Monoclinic Cs4AcY3Te8 from first principles

This crystal was derived from CsAcTe2 (P63/mmc) by replacing 75% of the Ac by Y in an ordered pattern.

Method
The geometry is from r2SCAN (VASP, 450 eV cutoff) under symmetry constraints. Single-point runs followed with the hybrid HSE06 (VASP). Values from PBEsol (VASP) and the machine-learned potential MACE-MPA-0 follow a separate relaxation.

Computing times, on virtual CPUs of a shared Intel Xeon server
Method | k-points | One run
r2SCAN (VASP) | 5×5×5 | 7.7 min on 16 CPUs
PBEsol (VASP) | 5×5×5 | 3.6 min on 16 CPUs
HSE06 (VASP) | 3×3×3 | 39 min on 16 CPUs
MACE-MPA-0 | n/a | under 1 s on 1 CPU
One run is the wall time to compute the 16-atom cell from scratch, at fixed geometry with those k-points, plus any analysis of its bands, orbitals and charges, which differs between methods.

Spin-orbit coupling is left out of the properties listed below, though the crystal holds Ac and Te.

Structure
Monoclinic, C2/m (No. 12), with a = 36.599 Å, b = 4.630 Å, c = 8.028 Å, β = 102.6°
Te 4i (0.2965, 0, 0.628), 4i (0.7961, 0, 0.131), 4i (0.5490, 0, 0.199), 4i (0.0515, 0, 0.736)
Cs 4i (0.1255, 0, 0.458), 4i (0.3717, 0, 0.037)
Y 2a (0, 0, 0), 4i (0.2498, 0, 0.250)
Ac 2d (0, 1/2, 1/2)

Cs has 6 Te at 3.79 to 3.87 Å; Ac has 6 Te at 3.31 Å; Y has 6 Te at 3.13 to 3.15 Å.

Properties
Band gap (eV): r2SCAN gives 1.83, HSE06 gives 2.17, PBEsol gives 1.30
Formation energy (eV/atom): r2SCAN gives −1.695, PBEsol gives −1.407, MACE-MPA-0 gives −1.446
Volume per atom (Å³): r2SCAN gives 41.48, PBEsol gives 39.42, MACE-MPA-0 gives 41.86
Bulk modulus (GPa): MACE-MPA-0 gives 26
Harmonic-mean hole mass (m_e): r2SCAN gives 0.61

In r2SCAN the gap is direct in this ordered cell; the valence edge is mainly Te p; the conduction edge is mainly Y d.

Stability
At 0 K, MACE-MPA-0 finds no imaginary vibration in a supercell of 64 atoms. Its r2SCAN energy of mixing from CsAcTe2 and CsYTe2 in the P63/mmc structure is +13 meV/atom.